Relaxed structures: Si11C

Biaxial strain was applied to Si11C in the (001) plane. Positive strain is tensile. Indices refer to the conventional cell of the ordered crystal (Pm). On the cubic axes of the simpler crystal in which C and Si aren't told apart, (001) is of the type {111}. The atoms and the rest of the lattice relaxed, so that the only stress is the imposed one.

Si11C (Pm), relaxed in r2SCAN (VASP):
{"group": "Pm", "cell": {"a": 6.456, "b": 3.721, "c": 9.13, "beta": 90.05}, "sites": [["C", "1b", 0.83, 0.5, 0.5857], ["Si", "1a", 0.3308, 0, 0.8366], ["Si", "1a", 0.3362, 0, 0.5838], ["Si", "1a", 0.6715, 0, 0.1549], ["Si", "1a", 0.6734, 0, 0.9001], ["Si", "1a", 0.9683, 0, 0.5188], ["Si", "1a", 0.991, 0, 0.2641], ["Si", "1b", 0.1549, 0.5, 0.9178], ["Si", "1b", 0.1634, 0.5, 0.1777], ["Si", "1b", 0.5093, 0.5, 0.2517], ["Si", "1b", 0.5399, 0.5, 0.5105], ["Si", "1b", 0.8314, 0.5, 0.7982]]}

Si11C (Pm), relaxed in PBE (VASP):
{"group": "Pm", "cell": {"a": 6.485, "b": 3.74, "c": 9.175, "beta": 90.02}, "sites": [["C", "1b", 0.8302, 0.5, 0.5854], ["Si", "1a", 0.3308, 0, 0.8365], ["Si", "1a", 0.336, 0, 0.5835], ["Si", "1a", 0.6718, 0, 0.1547], ["Si", "1a", 0.6737, 0, 0.8998], ["Si", "1a", 0.9671, 0, 0.5195], ["Si", "1a", 0.9909, 0, 0.2646], ["Si", "1b", 0.1545, 0.5, 0.9179], ["Si", "1b", 0.1634, 0.5, 0.178], ["Si", "1b", 0.5096, 0.5, 0.2518], ["Si", "1b", 0.5405, 0.5, 0.5107], ["Si", "1b", 0.8315, 0.5, 0.7976]]}

Si11C (Pm), -1% biaxial strain in the (001) plane, relaxed in r2SCAN (VASP):
{"group": "Pm", "cell": {"a": 6.39, "b": 3.683, "c": 9.167, "beta": 90.04}, "sites": [["C", "1b", 0.831, 0.5, 0.5855], ["Si", "1a", 0.3305, 0, 0.836], ["Si", "1a", 0.3356, 0, 0.5843], ["Si", "1a", 0.6718, 0, 0.154], ["Si", "1a", 0.674, 0, 0.9004], ["Si", "1a", 0.968, 0, 0.519], ["Si", "1a", 0.9907, 0, 0.2654], ["Si", "1b", 0.1541, 0.5, 0.9187], ["Si", "1b", 0.1632, 0.5, 0.1773], ["Si", "1b", 0.5095, 0.5, 0.2523], ["Si", "1b", 0.5399, 0.5, 0.5101], ["Si", "1b", 0.8317, 0.5, 0.7971]]}

Si11C (Pm), -1% biaxial strain in the (001) plane, relaxed in PBE (VASP):
{"group": "Pm", "cell": {"a": 6.42, "b": 3.702, "c": 9.213, "beta": 90.01}, "sites": [["C", "1b", 0.8312, 0.5, 0.5853], ["Si", "1a", 0.3305, 0, 0.8359], ["Si", "1a", 0.3354, 0, 0.584], ["Si", "1a", 0.6722, 0, 0.1536], ["Si", "1a", 0.6743, 0, 0.9001], ["Si", "1a", 0.9668, 0, 0.5197], ["Si", "1a", 0.9906, 0, 0.2659], ["Si", "1b", 0.1536, 0.5, 0.9189], ["Si", "1b", 0.1633, 0.5, 0.1775], ["Si", "1b", 0.5098, 0.5, 0.2524], ["Si", "1b", 0.5406, 0.5, 0.5102], ["Si", "1b", 0.8318, 0.5, 0.7964]]}

Si11C (Pm), -0.5% biaxial strain in the (001) plane, relaxed in r2SCAN (VASP):
{"group": "Pm", "cell": {"a": 6.422, "b": 3.702, "c": 9.149, "beta": 90.04}, "sites": [["C", "1b", 0.8305, 0.5, 0.5856], ["Si", "1a", 0.3306, 0, 0.8363], ["Si", "1a", 0.3359, 0, 0.5841], ["Si", "1a", 0.6717, 0, 0.1545], ["Si", "1a", 0.6737, 0, 0.9002], ["Si", "1a", 0.9682, 0, 0.5189], ["Si", "1a", 0.9908, 0, 0.2647], ["Si", "1b", 0.1545, 0.5, 0.9183], ["Si", "1b", 0.1633, 0.5, 0.1775], ["Si", "1b", 0.5094, 0.5, 0.252], ["Si", "1b", 0.5399, 0.5, 0.5103], ["Si", "1b", 0.8316, 0.5, 0.7977]]}

Si11C (Pm), -0.5% biaxial strain in the (001) plane, relaxed in PBE (VASP):
{"group": "Pm", "cell": {"a": 6.452, "b": 3.721, "c": 9.194, "beta": 90.02}, "sites": [["C", "1b", 0.8307, 0.5, 0.5853], ["Si", "1a", 0.3306, 0, 0.8362], ["Si", "1a", 0.3357, 0, 0.5838], ["Si", "1a", 0.672, 0, 0.1542], ["Si", "1a", 0.674, 0, 0.8999], ["Si", "1a", 0.967, 0, 0.5196], ["Si", "1a", 0.9907, 0, 0.2653], ["Si", "1b", 0.1541, 0.5, 0.9184], ["Si", "1b", 0.1634, 0.5, 0.1777], ["Si", "1b", 0.5097, 0.5, 0.2521], ["Si", "1b", 0.5405, 0.5, 0.5104], ["Si", "1b", 0.8316, 0.5, 0.797]]}

Si11C (Pm), +0.5% biaxial strain in the (001) plane, relaxed in r2SCAN (VASP):
{"group": "Pm", "cell": {"a": 6.487, "b": 3.739, "c": 9.114, "beta": 90.05}, "sites": [["C", "1b", 0.8295, 0.5, 0.5858], ["Si", "1a", 0.3309, 0, 0.837], ["Si", "1a", 0.3365, 0, 0.5836], ["Si", "1a", 0.6714, 0, 0.1554], ["Si", "1a", 0.6731, 0, 0.8999], ["Si", "1a", 0.9684, 0, 0.5187], ["Si", "1a", 0.9911, 0, 0.2635], ["Si", "1b", 0.1552, 0.5, 0.9174], ["Si", "1b", 0.1635, 0.5, 0.1779], ["Si", "1b", 0.5092, 0.5, 0.2514], ["Si", "1b", 0.5398, 0.5, 0.5107], ["Si", "1b", 0.8312, 0.5, 0.7987]]}

Si11C (Pm), +0.5% biaxial strain in the (001) plane, relaxed in PBE (VASP):
{"group": "Pm", "cell": {"a": 6.517, "b": 3.758, "c": 9.158, "beta": 90.03}, "sites": [["C", "1b", 0.8297, 0.5, 0.5855], ["Si", "1a", 0.3309, 0, 0.8368], ["Si", "1a", 0.3362, 0, 0.5833], ["Si", "1a", 0.6717, 0, 0.1551], ["Si", "1a", 0.6734, 0, 0.8996], ["Si", "1a", 0.9673, 0, 0.5194], ["Si", "1a", 0.991, 0, 0.264], ["Si", "1b", 0.1549, 0.5, 0.9175], ["Si", "1b", 0.1635, 0.5, 0.1782], ["Si", "1b", 0.5095, 0.5, 0.2515], ["Si", "1b", 0.5404, 0.5, 0.5109], ["Si", "1b", 0.8313, 0.5, 0.7981]]}

Si11C (Pm), +1% biaxial strain in the (001) plane, relaxed in r2SCAN (VASP):
{"group": "Pm", "cell": {"a": 6.519, "b": 3.757, "c": 9.097, "beta": 90.06}, "sites": [["C", "1b", 0.829, 0.5, 0.5858], ["Si", "1a", 0.331, 0, 0.8373], ["Si", "1a", 0.3368, 0, 0.5834], ["Si", "1a", 0.6713, 0, 0.1558], ["Si", "1a", 0.6729, 0, 0.8998], ["Si", "1a", 0.9686, 0, 0.5187], ["Si", "1a", 0.9913, 0, 0.2629], ["Si", "1b", 0.1555, 0.5, 0.9169], ["Si", "1b", 0.1636, 0.5, 0.1781], ["Si", "1b", 0.5092, 0.5, 0.2511], ["Si", "1b", 0.5398, 0.5, 0.511], ["Si", "1b", 0.8311, 0.5, 0.7991]]}

Si11C (Pm), +1% biaxial strain in the (001) plane, relaxed in PBE (VASP):
{"group": "Pm", "cell": {"a": 6.549, "b": 3.777, "c": 9.14, "beta": 90.04}, "sites": [["C", "1b", 0.8292, 0.5, 0.5856], ["Si", "1a", 0.3311, 0, 0.8372], ["Si", "1a", 0.3366, 0, 0.5831], ["Si", "1a", 0.6715, 0, 0.1556], ["Si", "1a", 0.6732, 0, 0.8995], ["Si", "1a", 0.9674, 0, 0.5194], ["Si", "1a", 0.9912, 0, 0.2634], ["Si", "1b", 0.1553, 0.5, 0.917], ["Si", "1b", 0.1636, 0.5, 0.1784], ["Si", "1b", 0.5094, 0.5, 0.2512], ["Si", "1b", 0.5404, 0.5, 0.5111], ["Si", "1b", 0.8312, 0.5, 0.7986]]}

Si11C (Pm), +1% biaxial strain in the (001) plane, other dimensions held, relaxed in r2SCAN (VASP):
{"group": "Pm", "cell": {"a": 6.519, "b": 3.757, "c": 9.133, "beta": 90.06}, "sites": [["C", "1b", 0.8289, 0.5, 0.586], ["Si", "1a", 0.3311, 0, 0.8371], ["Si", "1a", 0.3368, 0, 0.5838], ["Si", "1a", 0.6714, 0, 0.1557], ["Si", "1a", 0.6729, 0, 0.9], ["Si", "1a", 0.9687, 0, 0.5186], ["Si", "1a", 0.9913, 0, 0.263], ["Si", "1b", 0.1555, 0.5, 0.9169], ["Si", "1b", 0.1636, 0.5, 0.1778], ["Si", "1b", 0.5092, 0.5, 0.2512], ["Si", "1b", 0.5397, 0.5, 0.5108], ["Si", "1b", 0.831, 0.5, 0.799]]}

Si11C (Pm), +1% biaxial strain in the (001) plane, other dimensions held, relaxed in PBE (VASP):
{"group": "Pm", "cell": {"a": 6.549, "b": 3.777, "c": 9.178, "beta": 90.04}, "sites": [["C", "1b", 0.8291, 0.5, 0.5858], ["Si", "1a", 0.3311, 0, 0.837], ["Si", "1a", 0.3366, 0, 0.5835], ["Si", "1a", 0.6716, 0, 0.1555], ["Si", "1a", 0.6732, 0, 0.8997], ["Si", "1a", 0.9675, 0, 0.5193], ["Si", "1a", 0.9912, 0, 0.2635], ["Si", "1b", 0.1552, 0.5, 0.917], ["Si", "1b", 0.1636, 0.5, 0.178], ["Si", "1b", 0.5095, 0.5, 0.2514], ["Si", "1b", 0.5403, 0.5, 0.511], ["Si", "1b", 0.8311, 0.5, 0.7984]]}
